Relaxed structures: Pt6CuIn

One point defect at a time was put into Pt6CuIn: Pt-on-In antisite; Pt vacancy (next to 4 Cu and 8 Pt). The perfect cell has 32 atoms. Its lattice was held, and the atoms relaxed.

Pt6CuIn (P4/mmm), relaxed in r2SCAN (VASP):
{"group": "P4/mmm", "cell": {"a": 3.953, "c": 7.865}, "sites": [["Cu", "1c", 0.5, 0.5, 0], ["In", "1d", 0.5, 0.5, 0.5], ["Pt", "1a", 0, 0, 0], ["Pt", "1b", 0, 0, 0.5], ["Pt", "4i", 0, 0.5, 0.2394]]}

Pt6CuIn (P4/mmm), relaxed in PBEsol (GPAW):
{"group": "P4/mmm", "cell": {"a": 3.927, "c": 7.825}, "sites": [["Cu", "1c", 0.5, 0.5, 0], ["In", "1d", 0.5, 0.5, 0.5], ["Pt", "1a", 0, 0, 0], ["Pt", "1b", 0, 0, 0.5], ["Pt", "4i", 0, 0.5, 0.2396]]}

A neutral Pt-on-In antisite in Pt6CuIn (P4/mmm), 32-atom cell, relaxed in r2SCAN (VASP):
{"group": "I4/mmm", "cell": {"a": 7.906, "c": 15.73}, "sites": [["Cu", "4d", 0, 0.5, 0.25], ["Cu", "4e", 0, 0, 0.2499], ["In", "2a", 0, 0, 0], ["In", "4c", 0, 0.5, 0], ["Pt", "2b", 0, 0, 0.5], ["Pt", "8f", 0.25, 0.25, 0.25], ["Pt", "8h", 0.2485, 0.2485, 0.5], ["Pt", "16n", 0, 0.2479, 0.3708], ["Pt", "16n", 0, 0.2508, 0.1304]]}

A neutral Pt-on-In antisite in Pt6CuIn (P4/mmm), 32-atom cell, relaxed in PBEsol (GPAW):
{"group": "I4/mmm", "cell": {"a": 7.854, "c": 15.649}, "sites": [["Cu", "4d", 0, 0.5, 0.25], ["Cu", "4e", 0, 0, 0.2499], ["In", "2a", 0, 0, 0], ["In", "4c", 0, 0.5, 0], ["Pt", "2b", 0, 0, 0.5], ["Pt", "8f", 0.25, 0.25, 0.25], ["Pt", "8h", 0.2483, 0.2483, 0.5], ["Pt", "16n", 0, 0.2478, 0.3709], ["Pt", "16n", 0, 0.2508, 0.1302]]}

A neutral Pt vacancy (next to 4 Cu and 8 Pt) in Pt6CuIn (P4/mmm), 32-atom cell, relaxed in r2SCAN (VASP):
{"group": "I4/mmm", "cell": {"a": 7.906, "c": 15.73}, "sites": [["Cu", "8h", 0.2478, 0.2478, 0], ["In", "8f", 0.25, 0.25, 0.25], ["Pt", "2b", 0, 0, 0.5], ["Pt", "4c", 0, 0.5, 0], ["Pt", "4d", 0, 0.5, 0.25], ["Pt", "4e", 0, 0, 0.2484], ["Pt", "16n", 0, 0.2443, 0.1166], ["Pt", "16n", 0, 0.2508, 0.3803]]}

A neutral Pt vacancy (next to 4 Cu and 8 Pt) in Pt6CuIn (P4/mmm), 32-atom cell, relaxed in PBEsol (GPAW):
{"group": "I4/mmm", "cell": {"a": 7.854, "c": 15.649}, "sites": [["Cu", "8h", 0.2476, 0.2476, 0], ["In", "8f", 0.25, 0.25, 0.25], ["Pt", "2b", 0, 0, 0.5], ["Pt", "4c", 0, 0.5, 0], ["Pt", "4d", 0, 0.5, 0.25], ["Pt", "4e", 0, 0, 0.2485], ["Pt", "16n", 0, 0.2446, 0.1168], ["Pt", "16n", 0, 0.2508, 0.3803]]}
